Relaxed structures: Cs2Ge2Cl3Br3

Biaxial strain was applied to Cs2Ge2Cl3Br3 in the (001) plane. Positive strain is tensile. The atoms and the rest of the lattice relaxed, so that the only stress is the imposed one.

Cs2Ge2Cl3Br3 (Cm), relaxed in LDA (VASP):
{"group": "Cm", "cell": {"a": 7.491, "b": 7.481, "c": 10.55, "beta": 90.02}, "sites": [["Br", "2a", 0.4898, 0, 0.5086], ["Br", "4b", 0.2434, 0.2501, 0.2494], ["Cl", "2a", 0.4906, 0, 0.0072], ["Cl", "4b", 0.2288, 0.2641, 0.7605], ["Cs", "2a", 0.4914, 0.5, 0.5122], ["Cs", "2a", 0.4942, 0.5, 0.9957], ["Ge", "2a", 0.0063, 0.5, 0.7579], ["Ge", "2a", 0.4954, 0, 0.2426]]}

Cs2Ge2Cl3Br3 (Cm), -1.2% biaxial strain in the (001) plane, relaxed in LDA (VASP):
{"group": "Cm", "cell": {"a": 7.407, "b": 7.387, "c": 10.582, "beta": 90.02}, "sites": [["Br", "2a", 0.0096, 0.5, 0.4914], ["Br", "4b", 0.2567, 0.2501, 0.7503], ["Cl", "2a", 0.009, 0.5, 0.9934], ["Cl", "4b", 0.269, 0.2397, 0.2396], ["Cs", "2a", 0.0069, 0, 0.0047], ["Cs", "2a", 0.0085, 0, 0.4867], ["Ge", "2a", 0.0054, 0.5, 0.7575], ["Ge", "2a", 0.4972, 0, 0.2423]]}

Cs2Ge2Cl3Br3 (Cm), +1.2% biaxial strain in the (001) plane, relaxed in LDA (VASP):
{"group": "Cm", "cell": {"a": 7.587, "b": 7.567, "c": 10.521, "beta": 90.04}, "sites": [["Br", "2a", 0.4893, 0, 0.5088], ["Br", "4b", 0.2428, 0.2504, 0.2491], ["Cl", "2a", 0.4898, 0, 0.008], ["Cl", "4b", 0.2273, 0.2676, 0.7606], ["Cs", "2a", 0.4916, 0.5, 0.511], ["Cs", "2a", 0.4952, 0.5, 0.9962], ["Ge", "2a", 0.0099, 0.5, 0.7579], ["Ge", "2a", 0.4959, 0, 0.2426]]}

Cs2Ge2Cl3Br3 (Cm), +2.4% biaxial strain in the (001) plane, relaxed in LDA (VASP):
{"group": "Cm", "cell": {"a": 7.677, "b": 7.657, "c": 10.496, "beta": 90.1}, "sites": [["Br", "2a", 0.4887, 0, 0.509], ["Br", "4b", 0.2419, 0.2513, 0.249], ["Cl", "2a", 0.4893, 0, 0.0088], ["Cl", "4b", 0.2258, 0.2709, 0.7608], ["Cs", "2a", 0.4917, 0.5, 0.5097], ["Cs", "2a", 0.4963, 0.5, 0.9967], ["Ge", "2a", 0.0123, 0.5, 0.7578], ["Ge", "2a", 0.4982, 0, 0.2425]]}

Cs2Ge2Cl3Br3 (Cm), +2.4% biaxial strain in the (001) plane, other dimensions held, relaxed in LDA (VASP):
{"group": "Cm", "cell": {"a": 7.677, "b": 7.657, "c": 10.551, "beta": 90.0}, "sites": [["Br", "2a", 0.0106, 0.5, 0.5102], ["Br", "4b", 0.2581, 0.2489, 0.2491], ["Cl", "2a", 0.0101, 0.5, 0.0102], ["Cl", "4b", 0.2745, 0.2288, 0.7606], ["Cs", "2a", 0.0039, 0, 0.9967], ["Cs", "2a", 0.0083, 0, 0.5091], ["Ge", "2a", 0.0023, 0.5, 0.2415], ["Ge", "2a", 0.4877, 0, 0.7569]]}
